Relaxed structures: MoP

The crystal structure of MoP was changed from P63/mmc to P63mc, C2/m or NiAs type. The composition was held, and the atoms and the lattice relaxed within each structure's symmetry.

MoP (P4/nmm), relaxed in PBEsol:
{"group": "P4/nmm", "origin": 2, "cell": {"a": 3.134, "c": 5.516}, "sites": [["Mo", "2c", 0.25, 0.25, 0.6754], ["P", "2c", 0.25, 0.25, 0.1383]]}
